Relaxed structures: IrRhPt10

Biaxial strain was applied to IrRhPt10 in the (001) plane. Positive strain is tensile. Indices refer to the conventional cell of the ordered crystal (C2/m). The atoms and the rest of the lattice relaxed, so that the only stress is the imposed one.

IrRhPt10 (C2/m), relaxed in HSE12:
{"group": "C2/m", "cell": {"a": 7.733, "b": 7.767, "c": 6.243, "beta": 108.04}, "sites": [["Ir", "2a", 0, 0, 0], ["Pt", "4e", 0.25, 0.25, 0], ["Pt", "4i", 0.1669, 0, 0.6723], ["Pt", "4i", 0.1678, 0.5, 0.6668], ["Pt", "8j", 0.0816, 0.25, 0.3262], ["Rh", "2b", 0, 0.5, 0]]}

IrRhPt10 (C2/m), +1.5% biaxial strain in the (001) plane, relaxed in r2SCAN:
{"group": "C2/m", "cell": {"a": 7.942, "b": 7.944, "c": 6.118, "beta": 108.92}, "sites": [["Ir", "2a", 0, 0, 0], ["Pt", "4e", 0.25, 0.25, 0], ["Pt", "4i", 0.1674, 0.5, 0.6672], ["Pt", "4i", 0.1675, 0, 0.672], ["Pt", "8j", 0.0822, 0.2493, 0.3292], ["Rh", "2b", 0, 0.5, 0]]}

IrRhPt10 (C2/m), +1.5% biaxial strain in the (001) plane, relaxed in PBEsol:
{"group": "C2/m", "cell": {"a": 7.905, "b": 7.9, "c": 6.085, "beta": 108.93}, "sites": [["Ir", "2a", 0, 0, 0], ["Pt", "4e", 0.25, 0.25, 0], ["Pt", "4i", 0.1674, 0.5, 0.6674], ["Pt", "4i", 0.1674, 0, 0.6713], ["Pt", "8j", 0.0823, 0.2495, 0.3295], ["Rh", "2b", 0, 0.5, 0]]}

IrRhPt10 (C2/m), +1.5% biaxial strain in the (001) plane, relaxed in HSE06:
{"group": "C2/m", "cell": {"a": 7.882, "b": 7.891, "c": 6.115, "beta": 108.78}, "sites": [["Ir", "2a", 0, 0, 0], ["Pt", "4e", 0.25, 0.25, 0], ["Pt", "4i", 0.1673, 0, 0.6721], ["Pt", "4i", 0.1674, 0.5, 0.6669], ["Pt", "8j", 0.0819, 0.2495, 0.3276], ["Rh", "2b", 0, 0.5, 0]]}

IrRhPt10 (C2/m), +1.5% biaxial strain in the (001) plane, relaxed in HSE12:
{"group": "C2/m", "cell": {"a": 7.849, "b": 7.883, "c": 6.12, "beta": 108.74}, "sites": [["Ir", "2a", 0, 0, 0], ["Pt", "4e", 0.25, 0.25, 0], ["Pt", "4i", 0.167, 0, 0.672], ["Pt", "4i", 0.1675, 0.5, 0.6666], ["Pt", "8j", 0.0816, 0.2499, 0.3266], ["Rh", "2b", 0, 0.5, 0]]}

IrRhPt10 (C2/m), +3% biaxial strain in the (001) plane, relaxed in r2SCAN:
{"group": "C2/m", "cell": {"a": 8.06, "b": 8.061, "c": 6.016, "beta": 109.56}, "sites": [["Ir", "2a", 0, 0, 0], ["Pt", "4e", 0.25, 0.25, 0], ["Pt", "4i", 0.1673, 0, 0.672], ["Pt", "4i", 0.1675, 0.5, 0.6671], ["Pt", "8j", 0.0824, 0.2493, 0.3298], ["Rh", "2b", 0, 0.5, 0]]}

IrRhPt10 (C2/m), +3% biaxial strain in the (001) plane, relaxed in PBEsol:
{"group": "C2/m", "cell": {"a": 8.022, "b": 8.017, "c": 5.984, "beta": 109.56}, "sites": [["Ir", "2a", 0, 0, 0], ["Pt", "4e", 0.25, 0.25, 0], ["Pt", "4i", 0.1673, 0, 0.6711], ["Pt", "4i", 0.1674, 0.5, 0.6673], ["Pt", "8j", 0.0825, 0.2494, 0.33], ["Rh", "2b", 0, 0.5, 0]]}

IrRhPt10 (C2/m), +3% biaxial strain in the (001) plane, relaxed in HSE06:
{"group": "C2/m", "cell": {"a": 7.999, "b": 8.008, "c": 6.003, "beta": 109.5}, "sites": [["Ir", "2a", 0, 0, 0], ["Pt", "4e", 0.25, 0.25, 0], ["Pt", "4i", 0.1672, 0, 0.6719], ["Pt", "4i", 0.1676, 0.5, 0.6671], ["Pt", "8j", 0.0822, 0.2496, 0.3289], ["Rh", "2b", 0, 0.5, 0]]}

IrRhPt10 (C2/m), +3% biaxial strain in the (001) plane, relaxed in HSE12:
{"group": "C2/m", "cell": {"a": 7.965, "b": 8.0, "c": 6.0, "beta": 109.48}, "sites": [["Ir", "2a", 0, 0, 0], ["Pt", "4e", 0.25, 0.25, 0], ["Pt", "4i", 0.1672, 0, 0.6719], ["Pt", "4i", 0.1675, 0.5, 0.6667], ["Pt", "8j", 0.082, 0.2497, 0.3282], ["Rh", "2b", 0, 0.5, 0]]}

IrRhPt10 (C2/m), +4.5% biaxial strain in the (001) plane, relaxed in r2SCAN:
{"group": "C2/m", "cell": {"a": 8.177, "b": 8.179, "c": 5.906, "beta": 110.24}, "sites": [["Ir", "2a", 0, 0, 0], ["Pt", "4e", 0.25, 0.25, 0], ["Pt", "4i", 0.1672, 0, 0.6721], ["Pt", "4i", 0.1676, 0.5, 0.667], ["Pt", "8j", 0.0826, 0.2492, 0.3306], ["Rh", "2b", 0, 0.5, 0]]}

IrRhPt10 (C2/m), +4.5% biaxial strain in the (001) plane, relaxed in PBEsol:
{"group": "C2/m", "cell": {"a": 8.139, "b": 8.134, "c": 5.881, "beta": 110.22}, "sites": [["Ir", "2a", 0, 0, 0], ["Pt", "4e", 0.25, 0.25, 0], ["Pt", "4i", 0.1672, 0, 0.6711], ["Pt", "4i", 0.1675, 0.5, 0.6671], ["Pt", "8j", 0.0826, 0.2494, 0.3305], ["Rh", "2b", 0, 0.5, 0]]}

IrRhPt10 (C2/m), +4.5% biaxial strain in the (001) plane, relaxed in HSE06:
{"group": "C2/m", "cell": {"a": 8.115, "b": 8.124, "c": 5.878, "beta": 110.21}, "sites": [["Ir", "2a", 0, 0, 0], ["Pt", "4e", 0.25, 0.25, 0], ["Pt", "4i", 0.1673, 0.5, 0.6678], ["Pt", "4i", 0.1676, 0, 0.6724], ["Pt", "8j", 0.0827, 0.2493, 0.3304], ["Rh", "2b", 0, 0.5, 0]]}

IrRhPt10 (C2/m), +4.5% biaxial strain in the (001) plane, relaxed in HSE12:
{"group": "C2/m", "cell": {"a": 8.081, "b": 8.116, "c": 5.87, "beta": 110.18}, "sites": [["Ir", "2a", 0, 0, 0], ["Pt", "4e", 0.25, 0.25, 0], ["Pt", "4i", 0.1674, 0.5, 0.6685], ["Pt", "4i", 0.1681, 0, 0.6736], ["Pt", "8j", 0.0826, 0.2493, 0.3302], ["Rh", "2b", 0, 0.5, 0]]}

IrRhPt10 (C2/m), +4.5% biaxial strain in the (001) plane, other dimensions held, relaxed in r2SCAN:
{"group": "C2/m", "cell": {"a": 8.177, "b": 8.179, "c": 6.248, "beta": 109.09}, "sites": [["Ir", "2a", 0, 0, 0], ["Pt", "4e", 0.25, 0.25, 0], ["Pt", "4i", 0.1674, 0, 0.6744], ["Pt", "4i", 0.1679, 0.5, 0.6666], ["Pt", "8j", 0.082, 0.2485, 0.3282], ["Rh", "2b", 0, 0.5, 0]]}

IrRhPt10 (C2/m), +4.5% biaxial strain in the (001) plane, other dimensions held, relaxed in PBEsol:
{"group": "C2/m", "cell": {"a": 8.139, "b": 8.134, "c": 6.212, "beta": 109.1}, "sites": [["Ir", "2a", 0, 0, 0], ["Pt", "4e", 0.25, 0.25, 0], ["Pt", "4i", 0.1673, 0, 0.673], ["Pt", "4i", 0.1678, 0.5, 0.667], ["Pt", "8j", 0.0821, 0.2488, 0.3286], ["Rh", "2b", 0, 0.5, 0]]}

IrRhPt10 (C2/m), +4.5% biaxial strain in the (001) plane, other dimensions held, relaxed in HSE06:
{"group": "C2/m", "cell": {"a": 8.115, "b": 8.124, "c": 6.261, "beta": 108.86}, "sites": [["Ir", "2a", 0, 0, 0], ["Pt", "4e", 0.25, 0.25, 0], ["Pt", "4i", 0.1674, 0, 0.6749], ["Pt", "4i", 0.1678, 0.5, 0.6662], ["Pt", "8j", 0.0814, 0.2488, 0.3258], ["Rh", "2b", 0, 0.5, 0]]}

IrRhPt10 (C2/m), +4.5% biaxial strain in the (001) plane, other dimensions held, relaxed in HSE12:
{"group": "C2/m", "cell": {"a": 8.081, "b": 8.116, "c": 6.271, "beta": 108.81}, "sites": [["Ir", "2a", 0, 0, 0], ["Pt", "4e", 0.25, 0.25, 0], ["Pt", "4i", 0.1674, 0, 0.6754], ["Pt", "4i", 0.1678, 0.5, 0.6656], ["Pt", "8j", 0.081, 0.2491, 0.3243], ["Rh", "2b", 0, 0.5, 0]]}
